Crystal record: Sc2LuAl3O9 (Cmmm)

This crystal was built from La2YAl3O9 (Cmmm; itself made from LaAlO3 by substitution) by replacing La by Sc, then replacing Y by Lu.

Method
VASP relaxed the cell in PBE, with PBE PAW potentials (O, Al, Sc_sv, Lu_3), a 520 eV cutoff, Gaussian smearing of 0.02 eV. A copy was also relaxed with the machine-learned potential MACE-MPA-0.

Computing times, on virtual CPUs of a shared server
Method | k-points | One run
PBE (VASP) | 5×5×7 | 4.5 min on 2 CPUs
MACE-MPA-0 | n/a | under 1 s on 1 CPU
One run is the wall time to compute the 15-atom cell from scratch, at fixed geometry with those k-points, plus any analysis of its bands, orbitals and charges, which differs between methods.

A machine-learned potential finds that this structure, once disturbed, distorts and gains at least 218 meV per atom. PBE (VASP): With the Lu_3 pseudopotential, Lu's bonds to O and F come out up to about 1% shorter than in all-electron runs with the same functional, and volumes up to 4% smaller.

Structure
The crystal is orthorhombic (Cmmm). Its primitive cell in fractional coordinates:
a, b, c = 8.221, 8.221, 3.654 Å; α, β, γ = 90°, 90°, 143.3°
O 0.5 0 0
O 0 0.5 0
O 0.822 0.178 0.5
O 0.8384 0.6717 0
O 0.3283 0.1616 0
O 0.178 0.822 0.5
O 0.1616 0.3283 0
O 0.6717 0.8384 0
O 0.5 0.5 0.5
Al 0.8341 0.1659 0
Al 0.1659 0.8341 0
Al 0.5 0.5 0
Lu 0 0 0.5
Sc 0.6786 0.3214 0.5
Sc 0.3214 0.6786 0.5

Properties
Property | PBE | MACE-MPA-0
Band gap (eV) | 1.59 | n/a
Formation energy (eV/atom) | −2.957 | −3.109
Volume per atom (Å³) | 9.84 | 9.78
Harmonic-mean electron mass (m_e) | 0.738 | n/a
Harmonic-mean hole mass (m_e) | 0.73 | n/a

In PBE the gap is indirect; the valence edge is mainly O p; the conduction edge is mainly Sc d.

Stability
At 0 K, MACE-MPA-0 finds it unstable, with imaginary vibration at the zone centre (down to 272i cm⁻¹).